NbAsO5 (P4/nmm)

This crystal was built from NbPO5 (P4/n) by replacing P by As.

How was it computed?
VASP relaxed the cell in PBE, with PBE PAW potentials (O, As, Nb_sv), a 520 eV cutoff, Gaussian smearing of 0.02 eV. That geometry also served for the hybrid HSE06@PBE (GPAW).

Computing times, on virtual CPUs of a shared server
Method | k-points | One run
PBE (VASP) | 4×4×6 | not given
HSE06@PBE (GPAW) | 2×2×3 | 86 s on 4 CPUs
One run is the wall time to compute the 14-atom cell from scratch, at fixed geometry with those k-points, plus any analysis of its bands, orbitals and charges, which differs between methods.

The HSE06@PBE k-mesh misses a band edge, which was reached by a step of 0.14 eV along the PBE bands.

Where are the atoms?
Tetragonal, P4/nmm (No. 129, origin choice 1), with a = 6.767 Å, c = 4.149 Å
O 2c (0, 1/2, 0.215), 8i (0.207, 0, 0.266)
As 2b (0, 0, 1/2)
Nb 2c (1/2, 0, 0.213)

Nb has 6 O at 1.78 to 2.37 Å; As has 4 O at 1.70 Å.

What does the calculation predict?
Property | Method and value
Band gap (eV) | PBE gives 3.18, HSE06@PBE gives 5.22
Formation energy (eV/atom) | PBE gives −1.931
Volume per atom (Å³) | PBE gives 13.57
Mean static permittivity | PBE gives 14.2
Bulk modulus (GPa) | PBE gives 78
Harmonic-mean electron mass (m_e) | PBE gives 0.498
Mean electronic permittivity | PBE gives 4.26
Shear modulus (GPa) | PBE gives 45

In PBE the gap is direct; the valence edge is mainly O p; the conduction edge is mainly Nb d and As s.

What is known of its stability?
At 0 K, PBE finds it unstable, with imaginary vibration at the zone centre (down to 52i cm⁻¹).